Relaxed structures: Ga4AlSb5

The amount of Ge in Ga4AlSb5 was varied, by putting it in place of one Ga atom (site 1 of 2) in cells of 20 and 10 atoms. In each cell the atoms and the lattice relaxed.

Ge substituting for Ga (site 1 of 2) in Ga4AlSb5 (Imm2), 12.5% Ge, relaxed in r2SCAN (VASP):
20
Lattice="4.3715 0.0009 -6.1488 4.3838 -0.0009 6.1576 -2.1919 -10.9268 -3.0772" pbc="T T T"
Sb 2.172 -8.723 -7.694
Ga 4.372 -4.384 -6.141
Sb 0 -10.92 -4.61
Sb 4.375 -10.895 -4.615
Sb 4.364 -6.563 -4.613
Sb 4.304 -2.194 -4.624
Al 2.187 -10.921 -3.07
Ga 2.188 -6.553 -3.069
Ga 2.191 -2.193 -3.025
Sb 2.199 -8.727 -1.529
Sb 2.189 -4.378 -1.518
Sb 6.564 -4.399 -1.519
Ga -0.006 -8.723 -0.029
Ga 4.381 -8.732 0.008
Ga 4.372 -4.387 0.013
Sb 4.452 -2.199 1.538
Sb 4.387 -6.562 1.554
Ge 2.188 -2.194 3.047
Al 2.192 -10.919 3.078
Ga 2.182 -6.56 3.057

Ge substituting for Ga (site 1 of 2) in Ga4AlSb5 (Imm2), 12.5% Ge, relaxed in PBE (VASP):
20
Lattice="4.4234 0.0002 -6.2356 4.4225 -0.0004 6.2349 -2.2111 -11.0604 -3.1169" pbc="T T T"
Sb 2.203 -8.834 -7.803
Sb 0.002 -11.048 -4.667
Sb 4.423 -11.034 -4.667
Sb 4.416 -6.648 -4.683
Sb 4.361 -2.215 -4.691
Al -2.205 -11.05 -3.113
Al 2.206 -11.054 -3.112
Ga 2.216 -6.638 -3.119
Ga 2.214 -2.214 -3.065
Sb 2.222 -8.84 -1.559
Sb 2.212 -4.434 -1.55
Sb 6.635 -4.446 -1.547
Ga -0.003 -8.839 -0.029
Ga 4.427 -8.84 -0.003
Ga 0.01 -4.439 0.009
Ga 4.414 -4.439 0.005
Sb 4.481 -2.219 1.55
Sb 4.431 -6.643 1.562
Ga 2.207 -6.638 3.094
Ge 2.206 -2.215 3.096

Ge substituting for Ga (site 1 of 2) in Ga4AlSb5 (Imm2), 12.5% Ge, relaxed in LDA (CP2K):
20
Lattice="4.3174 0.0009 -6.0673 4.323 -0.0011 6.0713 -2.1613 -10.7899 -3.0339" pbc="T T T"
Sb 2.146 -8.611 -7.594
Sb 4.316 -10.762 -4.553
Sb 4.308 -6.484 -4.555
Sb 4.249 -2.166 -4.562
Sb 0.001 -10.778 -4.546
Al 2.156 -10.785 -3.027
Ga 2.164 -6.471 -3.029
Ga 2.162 -2.165 -2.976
Sb 2.173 -8.618 -1.511
Sb 2.163 -4.326 -1.498
Sb 6.479 -4.34 -1.502
Ga -0.005 -8.616 -0.032
Ga 4.326 -8.619 0.003
Ga 0.004 -4.332 0.007
Ga 4.316 -4.332 0.012
Sb 4.332 -6.48 1.53
Sb 4.388 -2.171 1.517
Al 2.163 -10.782 3.036
Ga 2.155 -6.475 3.009
Ge 2.155 -2.166 3.006

Ge substituting for Ga (site 1 of 2) in Ga4AlSb5 (Imm2), 25% Ge, relaxed in r2SCAN (VASP):
10
Lattice="-4.3661 0 0 0 -0.0065 -6.1956 2.1831 -10.9764 -3.1094" pbc="T T T"
Al -2.183 -10.951 -9.292
Sb -2.183 -8.767 -7.75
Ga 0 -8.76 -6.216
Ga 0 -4.447 -6.193
Sb 0 -2.222 -4.72
Sb 0 -10.912 -4.631
Sb 0 -6.607 -4.645
Ga -2.183 -6.595 -3.112
Ge -2.183 -2.192 -3.093
Sb -2.183 -4.44 -1.532

Ge substituting for Ga (site 1 of 2) in Ga4AlSb5 (Imm2), 25% Ge, relaxed in PBE (VASP):
10
Lattice="-4.4195 0 0 0 -0.0053 -6.2673 2.2097 -11.1202 -3.1431" pbc="T T T"
Al -2.21 -11.091 -9.395
Sb -2.21 -8.888 -7.841
Ga 0 -8.88 -6.286
Ga 0 -4.498 -6.263
Sb 0 -2.238 -4.771
Sb 0 -11.061 -4.677
Sb 0 -6.692 -4.702
Ga -2.21 -6.685 -3.149
Ge -2.21 -2.219 -3.124
Sb -2.21 -4.497 -1.554

Ge substituting for Ga (site 1 of 2) in Ga4AlSb5 (Imm2), 25% Ge, relaxed in LDA (CP2K):
10
Lattice="-4.3141 0 0 0 -0.0047 -6.1123 2.157 -10.8055 -3.0646" pbc="T T T"
Al -2.157 -10.782 -9.165
Sb -2.157 -8.626 -7.649
Ga 0 -8.629 -6.137
Ga 0 -4.371 -6.108
Sb 0 -10.749 -4.562
Sb 0 -6.506 -4.584
Sb 0 -2.183 -4.644
Ga -2.157 -6.487 -3.076
Ge -2.157 -2.159 -3.047
Sb -2.157 -4.366 -1.505
